Relaxed structures: B8N3P4As

In B8N3P4As, one B atom in 32 (site 1 of 6) was replaced by Al or Ge. All runs used one cell of 64 atoms, in which the atoms and the lattice relaxed.

B8N3P4As (Pmm2), relaxed in HSE06:
{"group": "Pmm2", "cell": {"a": 3.001, "b": 6.007, "c": 8.432}, "sites": [["As", "1c", 0.5, 0, 0.1122], ["B", "1a", 0, 0, 0.4961], ["B", "1a", 0, 0, 0.9684], ["B", "1b", 0, 0.5, 0.5143], ["B", "1b", 0, 0.5, 0.9954], ["B", "2h", 0.5, 0.2543, 0.7833], ["B", "2h", 0.5, 0.293, 0.2267], ["N", "1d", 0.5, 0.5, 0.1057], ["N", "2g", 0, 0.2569, 0.8842], ["P", "1c", 0.5, 0, 0.6392], ["P", "1d", 0.5, 0.5, 0.6457], ["P", "2g", 0, 0.2661, 0.3673]]}

B8N3P4As (Pmm2), relaxed in r2SCAN+rVV10:
{"group": "Pmm2", "cell": {"a": 3.013, "b": 6.026, "c": 8.443}, "sites": [["As", "1c", 0.5, 0, 0.1119], ["B", "1a", 0, 0, 0.4964], ["B", "1a", 0, 0, 0.9693], ["B", "1b", 0, 0.5, 0.514], ["B", "1b", 0, 0.5, 0.9953], ["B", "2h", 0.5, 0.2546, 0.7823], ["B", "2h", 0.5, 0.2918, 0.2273], ["N", "1d", 0.5, 0.5, 0.1063], ["N", "2g", 0, 0.2573, 0.8843], ["P", "1c", 0.5, 0, 0.6392], ["P", "1d", 0.5, 0.5, 0.6452], ["P", "2g", 0, 0.2656, 0.3674]]}

B8N3P4As (Pmm2), relaxed in CAM-B3LYP:
{"group": "Pmm2", "cell": {"a": 3.009, "b": 6.016, "c": 8.448}, "sites": [["As", "1c", 0.5, 0, 0.1109], ["B", "1a", 0, 0, 0.497], ["B", "1a", 0, 0, 0.9693], ["B", "1b", 0, 0.5, 0.5135], ["B", "1b", 0, 0.5, 0.9959], ["B", "2h", 0.5, 0.2545, 0.7817], ["B", "2h", 0.5, 0.2904, 0.2279], ["N", "1d", 0.5, 0.5, 0.1077], ["N", "2g", 0, 0.2568, 0.8836], ["P", "1c", 0.5, 0, 0.6392], ["P", "1d", 0.5, 0.5, 0.6449], ["P", "2g", 0, 0.2653, 0.3677]]}

Al substituting for B (site 1 of 6) in B8N3P4As (Pmm2), 1 in 32, relaxed in HSE06:
{"group": "Fmm2", "cell": {"a": 12.085, "b": 12.133, "c": 16.844}, "sites": [["Al", "4a", 0, 0, 0.5373], ["As", "8d", 0.1236, 0, 0.9441], ["As", "8d", 0.129, 0, 0.4411], ["B", "4a", 0, 0, 0.0158], ["B", "4a", 0, 0, 0.2524], ["B", "4a", 0, 0, 0.7513], ["B", "8b", 0.25, 0.25, 0.2437], ["B", "8b", 0.25, 0.25, 0.4994], ["B", "8c", 0, 0.2432, 0.006], ["B", "8c", 0, 0.2499, 0.7427], ["B", "8d", 0.2484, 0, 0.0146], ["B", "8d", 0.2498, 0, 0.2505], ["B", "16e", 0.1255, 0.1264, 0.1081], ["B", "16e", 0.1257, 0.1478, 0.3862], ["B", "16e", 0.1258, 0.1454, 0.8863], ["B", "16e", 0.1292, 0.1327, 0.6077], ["N", "8c", 0, 0.1242, 0.0576], ["N", "8c", 0, 0.1535, 0.5599], ["N", "16e", 0.1281, 0.2483, 0.9461], ["N", "16e", 0.2498, 0.1288, 0.5572], ["P", "8c", 0, 0.1331, 0.8162], ["P", "8c", 0, 0.1336, 0.3167], ["P", "8d", 0.1236, 0, 0.6781], ["P", "8d", 0.1249, 0, 0.1801], ["P", "16e", 0.1261, 0.2483, 0.1781], ["P", "16e", 0.2495, 0.1326, 0.8156]]}

Al substituting for B (site 1 of 6) in B8N3P4As (Pmm2), 1 in 32, relaxed in PBEsol:
{"group": "Fmm2", "cell": {"a": 12.051, "b": 12.149, "c": 16.842}, "sites": [["Al", "4a", 0, 0, 0.5404], ["As", "8d", 0.1239, 0, 0.9433], ["As", "8d", 0.1275, 0, 0.4408], ["B", "4a", 0, 0, 0.0164], ["B", "4a", 0, 0, 0.2526], ["B", "4a", 0, 0, 0.7514], ["B", "8b", 0.25, 0.25, 0.2437], ["B", "8b", 0.25, 0.25, 0.4995], ["B", "8c", 0, 0.2426, 0.0057], ["B", "8c", 0, 0.25, 0.7425], ["B", "8d", 0.2491, 0, 0.0151], ["B", "8d", 0.25, 0, 0.7506], ["B", "16e", 0.1255, 0.1481, 0.3866], ["B", "16e", 0.1256, 0.1262, 0.1079], ["B", "16e", 0.1257, 0.1457, 0.8864], ["B", "16e", 0.1286, 0.1329, 0.6075], ["N", "8c", 0, 0.1235, 0.0575], ["N", "8c", 0, 0.1549, 0.56], ["N", "16e", 0.1279, 0.2482, 0.9465], ["N", "16e", 0.2496, 0.1285, 0.5571], ["P", "8c", 0, 0.1331, 0.816], ["P", "8c", 0, 0.1337, 0.3165], ["P", "8d", 0.1232, 0, 0.6776], ["P", "8d", 0.125, 0, 0.1801], ["P", "16e", 0.1262, 0.248, 0.1779], ["P", "16e", 0.2495, 0.1325, 0.8157]]}

Al substituting for B (site 1 of 6) in B8N3P4As (Pmm2), 1 in 32, relaxed in r2SCAN:
{"group": "Fmm2", "cell": {"a": 12.161, "b": 12.18, "c": 16.888}, "sites": [["Al", "4a", 0, 0, 0.5375], ["As", "8d", 0.1236, 0, 0.9441], ["As", "8d", 0.1287, 0, 0.4416], ["B", "4a", 0, 0, 0.0152], ["B", "4a", 0, 0, 0.2523], ["B", "4a", 0, 0, 0.7511], ["B", "8b", 0.25, 0.25, 0.2439], ["B", "8b", 0.25, 0.25, 0.4987], ["B", "8c", 0, 0.2433, 0.0071], ["B", "8c", 0, 0.2499, 0.7428], ["B", "8d", 0.2483, 0, 0.014], ["B", "8d", 0.2497, 0, 0.2503], ["B", "16e", 0.1257, 0.1266, 0.1088], ["B", "16e", 0.1259, 0.1471, 0.3859], ["B", "16e", 0.126, 0.1448, 0.8859], ["B", "16e", 0.1305, 0.1326, 0.6084], ["N", "8c", 0, 0.1245, 0.0576], ["N", "8c", 0, 0.1534, 0.5595], ["N", "16e", 0.1293, 0.2484, 0.9456], ["N", "16e", 0.2499, 0.1287, 0.5573], ["P", "8c", 0, 0.133, 0.8162], ["P", "8c", 0, 0.1335, 0.3167], ["P", "8d", 0.1238, 0, 0.6781], ["P", "8d", 0.1248, 0, 0.1802], ["P", "16e", 0.1262, 0.2484, 0.1784], ["P", "16e", 0.2495, 0.1322, 0.8154]]}

Al substituting for B (site 1 of 6) in B8N3P4As (Pmm2), 1 in 32, relaxed in r2SCAN+rVV10:
{"group": "Fmm2", "cell": {"a": 12.14, "b": 12.168, "c": 16.865}, "sites": [["Al", "4a", 0, 0, 0.5378], ["As", "8d", 0.1236, 0, 0.9441], ["As", "8d", 0.1286, 0, 0.4415], ["B", "4a", 0, 0, 0.0153], ["B", "4a", 0, 0, 0.2523], ["B", "4a", 0, 0, 0.7511], ["B", "8b", 0.25, 0.25, 0.2439], ["B", "8b", 0.25, 0.25, 0.4989], ["B", "8c", 0, 0.2433, 0.0067], ["B", "8c", 0, 0.2499, 0.7427], ["B", "8d", 0.2483, 0, 0.014], ["B", "8d", 0.2497, 0, 0.2504], ["B", "16e", 0.1256, 0.1266, 0.1087], ["B", "16e", 0.1258, 0.1471, 0.386], ["B", "16e", 0.1259, 0.1449, 0.8859], ["B", "16e", 0.1301, 0.1327, 0.6082], ["N", "8c", 0, 0.1244, 0.0576], ["N", "8c", 0, 0.1534, 0.5595], ["N", "16e", 0.1289, 0.2484, 0.9458], ["N", "16e", 0.2499, 0.1288, 0.5572], ["P", "8c", 0, 0.133, 0.8161], ["P", "8c", 0, 0.1335, 0.3167], ["P", "8d", 0.1238, 0, 0.678], ["P", "8d", 0.1249, 0, 0.1802], ["P", "16e", 0.1262, 0.2484, 0.1783], ["P", "16e", 0.2495, 0.1322, 0.8155]]}

Al substituting for B (site 1 of 6) in B8N3P4As (Pmm2), 1 in 32, relaxed in CAM-B3LYP:
{"group": "Fmm2", "cell": {"a": 12.125, "b": 12.138, "c": 16.9}, "sites": [["Al", "4a", 0, 0, 0.5328], ["As", "8d", 0.1234, 0, 0.9447], ["As", "8d", 0.1308, 0, 0.441], ["B", "4a", 0, 0, 0.0155], ["B", "4a", 0, 0, 0.252], ["B", "4a", 0, 0, 0.7509], ["B", "8b", 0.25, 0.25, 0.2438], ["B", "8b", 0.25, 0.25, 0.4991], ["B", "8c", 0, 0.2444, 0.0061], ["B", "8c", 0, 0.2499, 0.7431], ["B", "8d", 0.2479, 0, 0.0144], ["B", "8d", 0.2498, 0, 0.2504], ["B", "16e", 0.1252, 0.1266, 0.1092], ["B", "16e", 0.1257, 0.1444, 0.8858], ["B", "16e", 0.1262, 0.1467, 0.3853], ["B", "16e", 0.1299, 0.1321, 0.6089], ["N", "8c", 0, 0.1248, 0.0581], ["N", "8c", 0, 0.1512, 0.5601], ["N", "16e", 0.1283, 0.2486, 0.9453], ["N", "16e", 0.25, 0.1285, 0.5578], ["P", "8c", 0, 0.1328, 0.8161], ["P", "8c", 0, 0.1332, 0.3166], ["P", "8d", 0.1243, 0, 0.6786], ["P", "8d", 0.1248, 0, 0.1803], ["P", "16e", 0.1261, 0.2485, 0.1784], ["P", "16e", 0.2494, 0.1325, 0.8154]]}

Ge substituting for B (site 1 of 6) in B8N3P4As (Pmm2), 1 in 32, spin-polarized, relaxed in HSE06:
{"group": "Fmm2", "cell": {"a": 12.08, "b": 12.192, "c": 16.856}, "sites": [["As", "8d", 0.1232, 0, 0.9439], ["As", "8d", 0.1322, 0, 0.4396], ["B", "4a", 0, 0, 0.0165], ["B", "4a", 0, 0, 0.2524], ["B", "4a", 0, 0, 0.7503], ["B", "8b", 0.25, 0.25, 0.2444], ["B", "8b", 0.25, 0.25, 0.499], ["B", "8c", 0, 0.2401, 0.0063], ["B", "8c", 0, 0.25, 0.7427], ["B", "8d", 0.248, 0, 0.0152], ["B", "8d", 0.2491, 0, 0.7509], ["B", "16e", 0.1255, 0.149, 0.3862], ["B", "16e", 0.1257, 0.145, 0.8861], ["B", "16e", 0.1258, 0.1258, 0.1086], ["B", "16e", 0.1298, 0.1336, 0.6086], ["Ge", "4a", 0, 0, 0.5333], ["N", "8c", 0, 0.1226, 0.0579], ["N", "8c", 0, 0.16, 0.561], ["N", "16e", 0.1283, 0.2476, 0.9459], ["N", "16e", 0.2497, 0.1286, 0.5573], ["P", "8c", 0, 0.1326, 0.8156], ["P", "8c", 0, 0.1339, 0.3165], ["P", "8d", 0.1234, 0, 0.6768], ["P", "8d", 0.1256, 0, 0.1806], ["P", "16e", 0.1265, 0.2475, 0.1784], ["P", "16e", 0.2492, 0.1323, 0.8157]]}

Ge substituting for B (site 1 of 6) in B8N3P4As (Pmm2), 1 in 32, spin-polarized, relaxed in PBEsol (doubtful):
{"group": "Fmm2", "cell": {"a": 11.98, "b": 12.236, "c": 16.898}, "sites": [["As", "8d", 0.1239, 0, 0.9421], ["As", "8d", 0.1285, 0, 0.4388], ["B", "4a", 0, 0, 0.0178], ["B", "4a", 0, 0, 0.2526], ["B", "4a", 0, 0, 0.7501], ["B", "8b", 0.25, 0.25, 0.2448], ["B", "8b", 0.25, 0.25, 0.4984], ["B", "8c", 0, 0.2386, 0.0061], ["B", "8c", 0, 0.2499, 0.2423], ["B", "8d", 0.2485, 0, 0.7518], ["B", "8d", 0.2497, 0, 0.0159], ["B", "16e", 0.1251, 0.1495, 0.3868], ["B", "16e", 0.1256, 0.1455, 0.8862], ["B", "16e", 0.1262, 0.1251, 0.1085], ["B", "16e", 0.129, 0.1343, 0.6081], ["Ge", "4a", 0, 0, 0.541], ["N", "8c", 0, 0.1206, 0.058], ["N", "8c", 0, 0.1648, 0.5613], ["N", "16e", 0.1282, 0.2471, 0.9462], ["N", "16e", 0.2496, 0.1279, 0.5568], ["P", "8c", 0, 0.1325, 0.8148], ["P", "8c", 0, 0.1341, 0.316], ["P", "8d", 0.1231, 0, 0.6758], ["P", "8d", 0.1263, 0, 0.1808], ["P", "16e", 0.1269, 0.2471, 0.1779], ["P", "16e", 0.2494, 0.1321, 0.8157]]}

Ge substituting for B (site 1 of 6) in B8N3P4As (Pmm2), 1 in 32, spin-polarized, relaxed in r2SCAN:
{"group": "Fmm2", "cell": {"a": 12.159, "b": 12.241, "c": 16.904}, "sites": [["As", "8d", 0.1233, 0, 0.944], ["As", "8d", 0.1319, 0, 0.4401], ["B", "4a", 0, 0, 0.016], ["B", "4a", 0, 0, 0.2524], ["B", "4a", 0, 0, 0.7501], ["B", "8b", 0.25, 0.25, 0.2445], ["B", "8b", 0.25, 0.25, 0.498], ["B", "8c", 0, 0.24, 0.0075], ["B", "8c", 0, 0.2499, 0.7427], ["B", "8d", 0.2478, 0, 0.0147], ["B", "8d", 0.2492, 0, 0.7506], ["B", "16e", 0.1258, 0.1484, 0.3858], ["B", "16e", 0.126, 0.1444, 0.8856], ["B", "16e", 0.1262, 0.1259, 0.1094], ["B", "16e", 0.1313, 0.1334, 0.6092], ["Ge", "4a", 0, 0, 0.5333], ["N", "8c", 0, 0.1228, 0.0579], ["N", "8c", 0, 0.1603, 0.5606], ["N", "16e", 0.1298, 0.2476, 0.9453], ["N", "16e", 0.2498, 0.1283, 0.5574], ["P", "8c", 0, 0.1325, 0.8156], ["P", "8c", 0, 0.1338, 0.3166], ["P", "8d", 0.1235, 0, 0.6768], ["P", "8d", 0.1255, 0, 0.1807], ["P", "16e", 0.1266, 0.2477, 0.1786], ["P", "16e", 0.2492, 0.1318, 0.8154]]}

Ge substituting for B (site 1 of 6) in B8N3P4As (Pmm2), 1 in 32, spin-polarized, relaxed in r2SCAN+rVV10:
{"group": "Fmm2", "cell": {"a": 12.136, "b": 12.227, "c": 16.88}, "sites": [["As", "8d", 0.1232, 0, 0.9439], ["As", "8d", 0.1318, 0, 0.44], ["B", "4a", 0, 0, 0.0161], ["B", "4a", 0, 0, 0.2524], ["B", "4a", 0, 0, 0.7501], ["B", "8b", 0.25, 0.25, 0.2445], ["B", "8b", 0.25, 0.25, 0.4985], ["B", "8c", 0, 0.2401, 0.0069], ["B", "8c", 0, 0.2499, 0.7427], ["B", "8d", 0.2479, 0, 0.0147], ["B", "8d", 0.2492, 0, 0.7507], ["B", "16e", 0.1256, 0.1484, 0.3859], ["B", "16e", 0.1258, 0.1445, 0.8857], ["B", "16e", 0.126, 0.1259, 0.1093], ["B", "16e", 0.1308, 0.1335, 0.6091], ["Ge", "4a", 0, 0, 0.5334], ["N", "8c", 0, 0.1227, 0.0579], ["N", "8c", 0, 0.1602, 0.5607], ["N", "16e", 0.1292, 0.2476, 0.9455], ["N", "16e", 0.2498, 0.1285, 0.5573], ["P", "8c", 0, 0.1324, 0.8156], ["P", "8c", 0, 0.1338, 0.3166], ["P", "8d", 0.1235, 0, 0.6767], ["P", "8d", 0.1256, 0, 0.1807], ["P", "16e", 0.1266, 0.2477, 0.1786], ["P", "16e", 0.2492, 0.1319, 0.8155]]}

Ge substituting for B (site 1 of 6) in B8N3P4As (Pmm2), 1 in 32, spin-polarized, relaxed in CAM-B3LYP:
{"group": "Fmm2", "cell": {"a": 12.122, "b": 12.206, "c": 16.904}, "sites": [["As", "8d", 0.1232, 0, 0.9445], ["As", "8d", 0.1329, 0, 0.4401], ["B", "4a", 0, 0, 0.016], ["B", "4a", 0, 0, 0.2521], ["B", "4a", 0, 0, 0.7499], ["B", "8b", 0.25, 0.25, 0.2445], ["B", "8b", 0.25, 0.25, 0.4984], ["B", "8c", 0, 0.2406, 0.0067], ["B", "8c", 0, 0.25, 0.7431], ["B", "8d", 0.2476, 0, 0.0149], ["B", "8d", 0.2492, 0, 0.7505], ["B", "16e", 0.1257, 0.1259, 0.1096], ["B", "16e", 0.1258, 0.144, 0.8855], ["B", "16e", 0.126, 0.1477, 0.3854], ["B", "16e", 0.1305, 0.1334, 0.6095], ["Ge", "4a", 0, 0, 0.5311], ["N", "8c", 0, 0.1228, 0.0583], ["N", "8c", 0, 0.1594, 0.5609], ["N", "16e", 0.1289, 0.2477, 0.9449], ["N", "16e", 0.2499, 0.1283, 0.5578], ["P", "8c", 0, 0.1323, 0.8155], ["P", "8c", 0, 0.1335, 0.3165], ["P", "8d", 0.1238, 0, 0.6773], ["P", "8d", 0.1255, 0, 0.1807], ["P", "16e", 0.1265, 0.2477, 0.1787], ["P", "16e", 0.2491, 0.1321, 0.8153]]}
